Crystal record: Ba4IrCuZn2 (P-6m2)

The starting structure is a calculated one from the Open Quantum Materials Database.

We optimised the atoms and lattice with plane-wave r2SCAN in our DFT code, keeping the symmetry. We then ran the hybrid HSE06 (our DFT code) on the result. For comparison we relaxed it with PBEsol (our DFT code) and the machine-learned potential PET-OMat-S.

Computing times, on virtual CPUs of a shared Intel Xeon server
Method | k-points | One run
r2SCAN (our DFT code) | 10×10×3 | 2.1 min on 1 CPU
r2SCAN (GPAW) | 10×10×3 | not given
PBEsol (our DFT code) | 10×10×3 | 87 s on 1 CPU
r2SCAN (our DFT code, second run) | 10×10×3 | 92 s on 1 CPU
HSE06 (our DFT code) | 10×10×3 | 60 s on 12 CPUs
HSEsol (our DFT code) | 10×10×3 | 1.8 min on 12 CPUs
PET-OMat-S | n/a | under 1 s on 1 CPU
One run is the wall time to compute the 8-atom cell from scratch, at fixed geometry with those k-points, plus any analysis of its bands, orbitals and charges, which differs between methods.

HSE06 tends to make a metal's bands too wide and its moments too large, so a GGA is often nearer to measurement. The density of states is a broadened average over interpolated bands, and can be 20% or more from the value at the Fermi level itself.

data_Ba4IrCuZn2
_symmetry_space_group_name_H-M 'P-6m2'
_symmetry_Int_Tables_number 187
_cell_length_a 4.484
_cell_length_b 4.484
_cell_length_c 17.192
_cell_angle_alpha 90
_cell_angle_beta 90
_cell_angle_gamma 120
loop_
_atom_site_label
_atom_site_fract_x
_atom_site_fract_y
_atom_site_fract_z
Cu1 0.3333 0.6667 0.5
Zn1 0.6667 0.3333 0
Zn2 0 0 0.5
Ba1 0.6667 0.3333 0.3761
Ba2 0 0 0.1201
Ir1 0.3333 0.6667 0

Formation energy (eV/atom): r2SCAN gives −0.222, PBEsol gives −0.178, PET-OMat-S gives −0.202
Volume per atom (Å³): r2SCAN gives 37.41, PBEsol gives 35.05, PET-OMat-S gives 38.25
Bulk modulus (GPa): PBEsol gives 19
Density of states at E_F (states/eV per atom): r2SCAN gives 0.69, HSE06 gives 0.57, PBEsol gives 0.68
Shear modulus (GPa): PBEsol gives 7
Debye temperature from elasticity (K): PBEsol gives 115
Highest phonon at Γ (cm⁻¹): PBEsol gives 186, PET-OMat-S gives 172

It has no band gap in r2SCAN. It has none in HSE06 or HSEsol either.

At 0 K, PBEsol finds no imaginary vibration at the zone centre, though PET-OMat-S finds a vibration that is very soft or unstable.